Relaxed structures: La5Ge2Sb

One point defect at a time was put into La5Ge2Sb: Sb vacancy; Ge interstitial. The perfect cell has 32 atoms. Its lattice was held, and the atoms relaxed.

La5Ge2Sb (Fmmm), relaxed in r2SCAN:
{"group": "Fmmm", "cell": {"a": 11.857, "b": 11.857, "c": 14.067}, "sites": [["Ge", "8g", 0.152, 0, 0.5], ["Ge", "8h", 0, 0.1523, 0], ["La", "8e", 0.25, 0.25, 0], ["La", "16m", 0, 0.1513, 0.3603], ["La", "16n", 0.1511, 0, 0.1395], ["Sb", "8f", 0.25, 0.25, 0.25]]}

La5Ge2Sb (Fmmm), relaxed in PBEsol:
{"group": "Fmmm", "cell": {"a": 11.492, "b": 11.492, "c": 13.963}, "sites": [["Ge", "8g", 0.1324, 0, 0.5], ["Ge", "8h", 0, 0.1312, 0], ["La", "8e", 0.25, 0.25, 0], ["La", "16m", 0, 0.1655, 0.3561], ["La", "16n", 0.1653, 0, 0.1446], ["Sb", "8f", 0.25, 0.25, 0.25]]}

A neutral Sb vacancy in La5Ge2Sb (Fmmm), 32-atom cell, relaxed in r2SCAN:
{"group": "C222", "cell": {"a": 11.857, "b": 14.067, "c": 11.857}, "sites": [["Ge", "4k", 0.25, 0.25, 0.0954], ["Ge", "4k", 0.25, 0.25, 0.4046], ["Ge", "8l", 0.0938, 0.2404, 0.7531], ["La", "4g", 0, 0.1916, 0], ["La", "4h", 0, 0.2558, 0.5], ["La", "8l", 0.0942, 0.386, 0.2428], ["La", "8l", 0.1083, 0.109, 0.2609], ["La", "8l", 0.2281, 0.3853, 0.9001], ["La", "8l", 0.2483, 0.3887, 0.6015], ["Sb", "2b", 0, 0.5, 0], ["Sb", "2c", 0, 0.5, 0.5], ["Sb", "2d", 0, 0, 0.5]]}

A neutral Sb vacancy in La5Ge2Sb (Fmmm), 32-atom cell, relaxed in PBEsol:
{"group": "C222", "cell": {"a": 11.492, "b": 13.963, "c": 11.492}, "sites": [["Ge", "4k", 0.25, 0.25, 0.1075], ["Ge", "4k", 0.25, 0.25, 0.391], ["Ge", "8l", 0.1049, 0.2444, 0.7529], ["La", "4g", 0, 0.2006, 0], ["La", "4h", 0, 0.2529, 0.5], ["La", "8l", 0.088, 0.3896, 0.2445], ["La", "8l", 0.0964, 0.1041, 0.2587], ["La", "8l", 0.2338, 0.3893, 0.9082], ["La", "8l", 0.2499, 0.108, 0.5932], ["Sb", "2b", 0, 0.5, 0], ["Sb", "2c", 0, 0.5, 0.5], ["Sb", "2d", 0, 0, 0.5]]}

A neutral Ge interstitial in La5Ge2Sb (Fmmm), 32-atom cell, relaxed in r2SCAN:
33
Lattice="-4.1922 4.1922 -7.0336 4.1922 -4.1922 -7.0336 -8.3844 -8.3844 0" pbc="T T T"
La -0.214 0.077 -13.717
La -3.072 -1.572 -12.182
La -5.437 -7.142 -12.032
Sb -4.235 -4.288 -10.561
Sb -8.167 -8.432 -10.322
La -1.447 -2.715 -9.189
La -5.505 -1.313 -9.065
La -2.815 1.378 -9.098
La -2.993 -7.185 -8.927
La -7.162 -5.518 -8.932
La -5.444 -9.637 -8.799
Ge 0.941 -3.251 -7.432
Ge -1.174 -5.367 -7.268
La -4.219 -4.183 -7.13
Ge -2.993 -1.199 -7.11
Ge -5.391 1.199 -7.11
Ge -2.846 -9.671 -6.97
Ge -5.479 -7.039 -6.97
Ge -7.113 -2.92 -7.024
Ge -9.713 -5.52 -6.904
La 0.077 -0.214 -6.683
La -2.838 -7.03 -5.07
La -1.572 -3.072 -5.149
Ge 1.397 -2.795 -5.109
La -7.142 -5.437 -4.998
La -5.518 -1.326 -5.023
La -2.924 1.268 -5.005
La -4.957 -9.149 -4.792
Sb -4.288 -4.235 -3.527
Sb -8.432 -8.167 -3.289
La -2.715 -1.447 -2.155
La -5.518 -7.162 -1.898
La -4.183 -4.219 -0.096

A neutral Ge interstitial in La5Ge2Sb (Fmmm), 32-atom cell, relaxed in PBEsol:
33
Lattice="-4.063 4.063 -6.9814 4.063 -4.063 -6.9814 -8.126 -8.126 0" pbc="T T T"
La -4.039 -4.083 -13.893
La -0.161 0.081 -13.727
La -2.783 -1.568 -12.071
La -5.338 -6.908 -11.899
Sb -4.112 -4.165 -10.431
Sb -8.02 -8.177 -10.304
La -1.538 -2.612 -9.091
La -5.464 -1.401 -9.08
La -2.693 1.37 -9.114
La -2.829 -6.892 -8.892
La -6.862 -5.4 -8.938
La -5.377 -9.44 -8.742
Ge 0.803 -3.26 -7.398
Ge -1.074 -5.137 -7.176
Ge -3.091 -0.978 -7.065
Ge -5.041 0.972 -7.065
Ge -2.81 -9.301 -6.951
Ge -5.238 -6.873 -6.951
Ge -6.994 -2.931 -6.96
Ge -9.332 -5.269 -6.918
La -4.083 -4.039 -6.911
La 0.081 -0.161 -6.745
La -1.568 -2.783 -5.089
Ge 1.389 -2.674 -5.139
La -2.659 -6.722 -4.999
La -6.908 -5.338 -4.918
La -5.395 -1.332 -4.9
La -2.748 1.315 -4.887
La -4.751 -8.814 -4.698
Sb -4.165 -4.112 -3.45
Sb -8.177 -8.02 -3.323
La -2.612 -1.538 -2.11
La -5.4 -6.862 -1.957
